Relaxed structures: W2Mo3

In W2Mo3, every W atom was replaced by Nb or Ta. Each began in the structure of W2Mo3, and the atoms and the lattice relaxed within its symmetry.

W2Mo3 (I4/mmm), relaxed in N12 (VASP):
{"group": "I4/mmm", "cell": {"a": 3.146, "c": 15.735}, "sites": [["Mo", "2a", 0, 0, 0], ["Mo", "4e", 0, 0, 0.2], ["W", "4e", 0, 0, 0.3998]]}

W2Mo3 (I4/mmm), relaxed in r2SCAN+D3(BJ)+SOC (our DFT code):
{"group": "I4/mmm", "cell": {"a": 3.145, "c": 15.727}, "sites": [["Mo", "2a", 0, 0, 0], ["Mo", "4e", 0, 0, 0.2001], ["W", "4e", 0, 0, 0.3998]]}

W2Mo3 (I4/mmm), relaxed in HSE06 (our DFT code):
{"group": "I4/mmm", "cell": {"a": 3.15, "c": 15.696}, "sites": [["Mo", "2a", 0, 0, 0], ["Mo", "4e", 0, 0, 0.2005], ["W", "4e", 0, 0, 0.3999]]}

Nb2Mo3 (I4/mmm), relaxed in r2SCAN (our DFT code):
{"group": "I4/mmm", "cell": {"a": 3.2, "c": 16.087}, "sites": [["Mo", "2a", 0, 0, 0], ["Mo", "4e", 0, 0, 0.2033], ["Nb", "4e", 0, 0, 0.4006]]}

Nb2Mo3 (I4/mmm), relaxed in PBEsol (our DFT code):
{"group": "I4/mmm", "cell": {"a": 3.177, "c": 15.958}, "sites": [["Mo", "2a", 0, 0, 0], ["Mo", "4e", 0, 0, 0.203], ["Nb", "4e", 0, 0, 0.4005]]}

Nb2Mo3 (I4/mmm), relaxed in N12 (VASP):
{"group": "I4/mmm", "cell": {"a": 3.185, "c": 16.011}, "sites": [["Mo", "2a", 0, 0, 0], ["Mo", "4e", 0, 0, 0.2035], ["Nb", "4e", 0, 0, 0.4008]]}

Nb2Mo3 (I4/mmm), relaxed in r2SCAN+D3(BJ)+SOC (our DFT code):
{"group": "I4/mmm", "cell": {"a": 3.185, "c": 16.01}, "sites": [["Mo", "2a", 0, 0, 0], ["Mo", "4e", 0, 0, 0.2032], ["Nb", "4e", 0, 0, 0.4006]]}

Nb2Mo3 (I4/mmm), relaxed in HSE06 (our DFT code):
{"group": "I4/mmm", "cell": {"a": 3.185, "c": 16.019}, "sites": [["Mo", "2a", 0, 0, 0], ["Mo", "4e", 0, 0, 0.2038], ["Nb", "4e", 0, 0, 0.4009]]}

Ta2Mo3 (I4/mmm), relaxed in N12 (VASP):
{"group": "I4/mmm", "cell": {"a": 3.183, "c": 15.999}, "sites": [["Mo", "2a", 0, 0, 0], ["Mo", "4e", 0, 0, 0.2035], ["Ta", "4e", 0, 0, 0.4009]]}

Ta2Mo3 (I4/mmm), relaxed in r2SCAN+D3(BJ)+SOC (our DFT code):
{"group": "I4/mmm", "cell": {"a": 3.183, "c": 16.002}, "sites": [["Mo", "2a", 0, 0, 0], ["Mo", "4e", 0, 0, 0.2033], ["Ta", "4e", 0, 0, 0.4007]]}

Ta2Mo3 (I4/mmm), held on the lattice of W2Mo3, relaxed in r2SCAN (our DFT code):
{"group": "I4/mmm", "cell": {"a": 3.157, "c": 15.787}, "sites": [["Mo", "2a", 0, 0, 0], ["Mo", "4e", 0, 0, 0.2032], ["Ta", "4e", 0, 0, 0.4007]]}

Ta2Mo3 (I4/mmm), held on the lattice of W2Mo3, relaxed in PBEsol (our DFT code):
{"group": "I4/mmm", "cell": {"a": 3.138, "c": 15.702}, "sites": [["Mo", "2a", 0, 0, 0], ["Mo", "4e", 0, 0, 0.203], ["Ta", "4e", 0, 0, 0.4005]]}

Ta2Mo3 (I4/mmm), held on the lattice of W2Mo3, relaxed in N12 (VASP):
{"group": "I4/mmm", "cell": {"a": 3.146, "c": 15.734}, "sites": [["Mo", "2a", 0, 0, 0], ["Mo", "4e", 0, 0, 0.2033], ["Ta", "4e", 0, 0, 0.4008]]}

Ta2Mo3 (I4/mmm), held on the lattice of W2Mo3, relaxed in r2SCAN+D3(BJ)+SOC (our DFT code):
{"group": "I4/mmm", "cell": {"a": 3.145, "c": 15.727}, "sites": [["Mo", "2a", 0, 0, 0], ["Mo", "4e", 0, 0, 0.2031], ["Ta", "4e", 0, 0, 0.4006]]}

Ta2Mo3 (I4/mmm), held on the lattice of W2Mo3, relaxed in HSE06 (our DFT code):
{"group": "I4/mmm", "cell": {"a": 3.149, "c": 15.698}, "sites": [["Mo", "2a", 0, 0, 0], ["Mo", "4e", 0, 0, 0.2037], ["Ta", "4e", 0, 0, 0.4009]]}
